Relaxed structures: Cd4ZnTe5

In Cd4ZnTe5, one Te atom in 15 (next to 3 Cd and 1 Zn) was replaced by Cl, Se or Sb. All runs used one cell of 30 atoms, in which the atoms and the lattice relaxed.

Cd4ZnTe5 (I-4), relaxed in r2SCAN:
{"group": "I-4", "cell": {"a": 10.217, "c": 6.472}, "sites": [["Cd", "8g", 0.1009, 0.796, 0.7497], ["Te", "2b", 0, 0, 0.5], ["Te", "8g", 0.0941, 0.3084, 0.0149], ["Zn", "2c", 0, 0.5, 0.25]]}

Cl substituting for Te (next to 3 Cd and 1 Zn) in Cd4ZnTe5 (I-4), 1 in 15, relaxed in r2SCAN:
30
Lattice="10.2151 -0.0036 0.0051 -0.0036 10.2248 -0.0035 -5.1046 5.111 9.7175" pbc="T T T"
Te 9.281 3.181 0.082
Te 0.957 7.06 0.092
Cd 8.16 1.036 1.589
Zn -0.004 5.125 1.645
Cd 6.123 7.174 1.582
Cd 2.078 9.193 1.637
Cd 4.096 3.001 1.661
Te 1.962 4.148 3.152
Te 8.228 6.075 3.157
Te 4.167 8.25 3.348
Te -0.027 10.222 3.265
Te 6.116 1.934 3.359
Zn 5.09 10.227 4.832
Cd 7.201 4.073 4.882
Cd 2.994 6.152 4.872
Cd -1.06 8.136 4.866
Cd 1.06 12.298 4.86
Cl -3.25 9.323 6.302
Te 3.188 11.182 6.4
Te 5.122 5.154 6.469
Te 0.924 7.07 6.592
Te -0.959 13.342 6.571
Zn -0.004 5.083 8.11
Cd -4.041 7.224 8.089
Cd 2.092 9.182 8.094
Cd -2.099 11.233 8.099
Cd 4.102 13.285 8.091
Te -1.945 6.08 9.628
Te 1.963 14.364 9.618
Te -0.016 10.178 9.702

Cl substituting for Te (next to 3 Cd and 1 Zn) in Cd4ZnTe5 (I-4), 1 in 15, relaxed in PBEsol:
30
Lattice="10.1159 -0.0074 0.0042 -0.0075 10.1214 -0.0028 -5.0577 5.0617 9.609" pbc="T T T"
Te 9.186 3.147 0.074
Te 0.944 6.995 0.091
Cd 8.082 1.025 1.566
Cd 4.054 2.97 1.646
Zn -0.008 5.075 1.629
Cd 6.054 7.099 1.563
Cd 2.053 9.102 1.62
Te 1.942 4.105 3.117
Te 8.137 6.014 3.119
Te -0.031 10.12 3.225
Te 6.059 1.913 3.314
Te 4.12 8.166 3.306
Cd 7.129 4.028 4.824
Cd 2.961 6.092 4.816
Cd -1.055 8.056 4.814
Zn 5.059 10.112 4.794
Cd 1.046 12.17 4.806
Cl -3.21 9.22 6.251
Te 3.153 11.073 6.327
Te 5.069 5.1 6.391
Te 0.913 6.999 6.517
Te -0.957 13.202 6.492
Zn -0.009 5.028 8.018
Cd -4.009 7.148 8.001
Cd 2.065 9.094 7.997
Cd -2.084 11.12 8.013
Cd 4.055 13.152 8.001
Te -1.931 6.022 9.523
Te 1.939 14.217 9.511
Te -0.021 10.072 9.593

Cl substituting for Te (next to 3 Cd and 1 Zn) in Cd4ZnTe5 (I-4), 1 in 15, relaxed in HSE06:
30
Lattice="10.2452 -0.0043 0.0003 -0.0043 10.2559 -0.0092 -5.1245 5.1214 9.7321" pbc="T T T"
Te 9.289 3.181 0.068
Te 0.954 7.091 0.087
Cd 8.175 1.039 1.591
Zn -0.005 5.132 1.641
Cd 6.141 7.199 1.584
Cd 2.086 9.224 1.631
Cd 4.1 3.018 1.657
Te 1.968 4.153 3.162
Te 8.245 6.089 3.158
Te 4.171 8.269 3.341
Te -0.025 10.256 3.254
Te 6.125 1.941 3.35
Cd -1.03 8.153 4.841
Zn 5.118 10.248 4.846
Cd 7.213 4.078 4.876
Cd 3.012 6.167 4.873
Cd 1.062 12.327 4.86
Cl -3.256 9.35 6.32
Te 3.185 11.211 6.406
Te 5.132 5.15 6.471
Te 0.934 7.093 6.587
Te -0.97 13.378 6.559
Zn -0.006 5.097 8.115
Cd -4.078 7.21 8.118
Cd 2.082 9.213 8.097
Cd -2.092 11.305 8.137
Cd 4.101 13.317 8.092
Te -1.957 6.097 9.645
Te 1.968 14.398 9.629
Te -0.02 10.209 9.717

Se substituting for Te (next to 3 Cd and 1 Zn) in Cd4ZnTe5 (I-4), 1 in 15, relaxed in r2SCAN:
30
Lattice="10.1683 0.0068 -0.007 0.0068 10.1749 0.0013 -5.0874 5.0853 9.669" pbc="T T T"
Te 9.237 3.164 0.071
Te 0.986 7.029 0.082
Cd 8.121 1.044 1.592
Cd 4.075 2.984 1.629
Zn -0.002 5.109 1.621
Cd 6.086 7.151 1.58
Cd 2.087 9.151 1.622
Te 1.952 4.128 3.128
Te 8.205 6.076 3.13
Te -0.006 10.155 3.249
Te 6.07 1.922 3.339
Te 4.156 8.243 3.341
Cd 7.161 4.069 4.828
Cd 2.983 6.136 4.831
Cd 1.062 12.235 4.838
Cd -1.142 8.148 4.896
Zn 5.2 10.128 4.912
Se -3.144 9.218 6.349
Te 5.09 5.137 6.436
Te 3.195 11.126 6.357
Te 0.904 7.046 6.534
Te -0.956 13.269 6.542
Cd -4.023 7.265 7.978
Cd 2.068 9.15 8.049
Cd -2.127 11.106 7.976
Zn -0.022 5.073 8.056
Cd 4.078 13.219 8.054
Te -1.976 6.059 9.554
Te -0.036 10.151 9.644
Te 1.949 14.311 9.569

Se substituting for Te (next to 3 Cd and 1 Zn) in Cd4ZnTe5 (I-4), 1 in 15, relaxed in PBEsol:
30
Lattice="10.0695 0.006 -0.0062 0.006 10.075 0.0011 -5.0376 5.0355 9.5732" pbc="T T T"
Te 9.144 3.131 0.069
Te 0.978 6.962 0.079
Cd 8.043 1.034 1.576
Cd 4.036 2.955 1.612
Zn -0.004 5.06 1.606
Cd 6.024 7.08 1.566
Cd 2.064 9.062 1.605
Te 1.935 4.086 3.098
Te 8.121 6.018 3.103
Te -0.007 10.055 3.215
Te 6.012 1.905 3.304
Te 4.112 8.161 3.306
Cd 7.091 4.028 4.781
Cd 2.955 6.074 4.783
Cd -1.127 8.068 4.848
Cd 1.05 12.114 4.789
Zn 5.15 10.028 4.864
Se -3.109 9.125 6.29
Te 3.16 11.019 6.295
Te 5.04 5.085 6.373
Te 0.899 6.978 6.468
Te -0.949 13.136 6.475
Cd -3.985 7.191 7.901
Cd -2.104 10.997 7.899
Zn -0.021 5.021 7.976
Cd 2.047 9.062 7.968
Cd 4.038 13.089 7.975
Te -1.959 6.001 9.461
Te -0.035 10.051 9.549
Te 1.932 14.167 9.477

Se substituting for Te (next to 3 Cd and 1 Zn) in Cd4ZnTe5 (I-4), 1 in 15, relaxed in HSE06:
30
Lattice="10.1887 0.006 -0.0063 0.006 10.1942 0.0013 -5.0973 5.0953 9.6821" pbc="T T T"
Te 9.25 3.163 0.065
Te 0.989 7.047 0.074
Cd 8.139 1.045 1.595
Cd 4.081 2.996 1.629
Zn -0.003 5.118 1.624
Cd 6.099 7.162 1.587
Cd 2.085 9.168 1.622
Te 1.961 4.132 3.141
Te 8.216 6.091 3.145
Te 6.083 1.932 3.335
Te 4.157 8.254 3.337
Te -0.007 10.175 3.25
Cd 7.171 4.075 4.834
Cd 2.996 6.146 4.838
Cd 1.061 12.255 4.844
Cd -1.138 8.167 4.902
Zn 5.211 10.146 4.92
Te 5.101 5.144 6.446
Se -3.141 9.23 6.367
Te 3.192 11.151 6.372
Te 0.914 7.065 6.536
Te -0.964 13.29 6.543
Cd -4.032 7.271 7.991
Cd -2.125 11.129 7.99
Zn -0.02 5.083 8.066
Cd 2.068 9.169 8.061
Cd 4.083 13.245 8.064
Te -1.984 6.074 9.574
Te 1.958 14.332 9.589
Te -0.034 10.173 9.659

Sb substituting for Te (next to 3 Cd and 1 Zn) in Cd4ZnTe5 (I-4), 1 in 15, relaxed in r2SCAN:
30
Lattice="10.232 -0.0093 0.0184 -0.0093 10.2522 0.0049 -5.1032 5.1354 9.6349" pbc="T T T"
Te 5.111 5.15 0.011
Te 9.29 3.143 0.102
Te 0.967 7.086 0.093
Cd 8.15 1.031 1.632
Cd 4.086 3.047 1.595
Zn 0.005 5.122 1.594
Cd 6.158 7.213 1.644
Cd 2.069 9.209 1.622
Te 1.961 4.162 3.12
Te 8.292 6.09 3.14
Te -0.021 10.24 3.232
Te 6.068 1.961 3.31
Te 4.144 8.294 3.319
Cd 7.208 4.079 4.822
Cd 3.057 6.149 4.827
Cd 0.996 12.353 4.823
Cd -1.083 8.164 4.907
Zn 5.135 10.237 4.885
Sb -3.17 9.315 6.322
Te 3.122 11.221 6.329
Te 5.123 5.095 6.446
Te 0.995 7.095 6.53
Te -0.967 13.451 6.542
Cd -4.032 7.247 7.953
Cd -2.09 11.251 7.965
Zn 0.024 5.15 8.05
Cd 2.098 9.22 8.064
Cd 4.076 13.256 8.051
Te -1.957 6.099 9.552
Te 1.969 14.417 9.565

Sb substituting for Te (next to 3 Cd and 1 Zn) in Cd4ZnTe5 (I-4), 1 in 15, relaxed in PBEsol:
30
Lattice="10.134 -0.0081 0.0156 -0.0081 10.1486 0.0026 -5.0563 5.0809 9.5339" pbc="T T T"
Te 9.198 3.106 0.097
Te 0.961 7.015 0.088
Cd 8.071 1.021 1.614
Cd 4.047 3.018 1.576
Zn 0.004 5.067 1.577
Cd 6.1 7.139 1.624
Cd 2.051 9.116 1.601
Te 1.945 4.118 3.089
Te 8.212 6.033 3.108
Te -0.019 10.134 3.194
Te 6.009 1.942 3.273
Te 4.104 8.208 3.279
Cd 7.136 4.04 4.767
Cd 3.032 6.085 4.775
Zn 5.082 10.135 4.827
Cd 0.985 12.226 4.769
Cd -1.068 8.085 4.851
Sb -3.137 9.215 6.257
Te 3.087 11.106 6.26
Te 5.074 5.042 6.379
Te 0.988 7.026 6.454
Te -0.962 13.311 6.468
Cd -3.998 7.171 7.874
Cd -2.068 11.139 7.884
Zn 0.023 5.099 7.963
Cd 2.076 9.126 7.978
Cd 4.036 13.12 7.963
Te -1.942 6.036 9.451
Te 0.005 10.18 9.542
Te 1.952 14.267 9.462

Sb substituting for Te (next to 3 Cd and 1 Zn) in Cd4ZnTe5 (I-4), 1 in 15, relaxed in HSE06:
30
Lattice="10.2275 -0.0165 0.024 -0.0165 10.2593 0.0034 -5.0994 5.1411 9.6859" pbc="T T T"
Te 9.277 3.138 0.094
Te 0.959 7.102 0.091
Cd 8.153 1.028 1.642
Cd 4.084 3.051 1.605
Zn 0.002 5.123 1.603
Cd 2.055 9.213 1.637
Cd 6.145 7.21 1.654
Te 1.964 4.16 3.147
Te 8.274 6.087 3.165
Te 6.072 1.972 3.318
Te 4.129 8.29 3.33
Te -0.031 10.252 3.254
Cd 7.201 4.075 4.859
Cd 3.053 6.151 4.857
Cd -1.084 8.163 4.916
Zn 5.142 10.24 4.896
Cd 0.997 12.356 4.855
Sb -3.164 9.32 6.36
Te 3.122 11.231 6.37
Te 5.121 5.105 6.485
Te 0.99 7.102 6.561
Te -0.979 13.446 6.568
Cd -4.02 7.249 8.01
Cd -2.096 11.253 8.026
Zn 0.022 5.144 8.096
Cd 2.091 9.226 8.1
Cd 4.072 13.269 8.094
Te -1.959 6.103 9.618
Te 1.97 14.42 9.625
Te 0.009 10.29 9.698
